Relaxed structures: BiSbO3

In BiSbO3, every Bi atom was replaced by Sc, Lu or Tl. Each began in the structure of BiSbO3, and the atoms and the lattice relaxed within its symmetry.

BiSbO3 (R-3), unstable to distortion according to a learned potential, relaxed in r2SCAN (VASP):
{"group": "R-3", "cell": {"a": 6.377, "c": 13.6}, "sites": [["Bi", "6c", 0, 0, 0.1309], ["O", "18f", 0.0228, 0.7711, 0.7443], ["Sb", "6c", 0, 0, 0.3559]]}

BiSbO3 (R-3), unstable to distortion according to a learned potential, relaxed in PBEsol (VASP):
{"group": "R-3", "cell": {"a": 6.301, "c": 13.493}, "sites": [["Bi", "6c", 0, 0, 0.1303], ["O", "18f", 0.0163, 0.7628, 0.7442], ["Sb", "6c", 0, 0, 0.3595]]}

ScSbO3 (R-3), relaxed in PBEsol (VASP):
{"group": "R-3", "cell": {"a": 5.699, "c": 14.051}, "sites": [["O", "18f", 0.037, 0.4371, 0.413], ["Sb", "6c", 0, 0, 0.3555], ["Sc", "6c", 0, 0, 0.1411]]}

TlSbO3 (R-3), relaxed in r2SCAN (VASP):
{"group": "R-3", "cell": {"a": 5.998, "c": 14.042}, "sites": [["O", "18f", 0.0407, 0.7633, 0.7407], ["Sb", "6c", 0, 0, 0.3567], ["Tl", "6c", 0, 0, 0.1294]]}

TlSbO3 (R-3), relaxed in PBEsol (VASP):
{"group": "R-3", "cell": {"a": 5.963, "c": 13.945}, "sites": [["O", "18f", 0.0342, 0.7568, 0.7409], ["Sb", "6c", 0, 0, 0.3603], ["Tl", "6c", 0, 0, 0.13]]}

TlSbO3 (R-3), held on the lattice of BiSbO3, relaxed in r2SCAN (VASP):
{"group": "R-3", "cell": {"a": 6.377, "c": 13.601}, "sites": [["O", "18f", 0.0488, 0.7779, 0.741], ["Sb", "6c", 0, 0, 0.353], ["Tl", "6c", 0, 0, 0.1256]]}

TlSbO3 (R-3), held on the lattice of BiSbO3, relaxed in PBEsol (VASP):
{"group": "R-3", "cell": {"a": 6.301, "c": 13.494}, "sites": [["O", "18f", 0.039, 0.7671, 0.7412], ["Sb", "6c", 0, 0, 0.3567], ["Tl", "6c", 0, 0, 0.1261]]}
